Relaxed structures: CdSnTe2

Films of CdSnTe2 with (11-20) faces were cut to different thicknesses. Each has the bulk's composition, and bare surfaces. Indices refer to the conventional cell of the ordered crystal (R-3m). On the cubic axes of the simpler crystal in which Cd and Sn aren't told apart, (11-20) is of the type {110}. The in-plane lattice was held at the bulk's, and all atoms relaxed.

The (11-20) surface of CdSnTe2 (R-3m), 4.4 Å film, relaxed in PBE (GPAW):
8
Lattice="7.5947 0.0008 0 -2.5924 7.2338 0 0 0 15.2246" pbc="T T F"
Te 1.18 2.155 6.359
Te 3.822 5.079 6.359
Sn 3.797 0 6.7
Cd -1.296 3.617 7.485
Cd 0 0 7.739
Sn 2.501 3.617 8.524
Te 5.118 1.462 8.865
Te -0.116 5.772 8.865
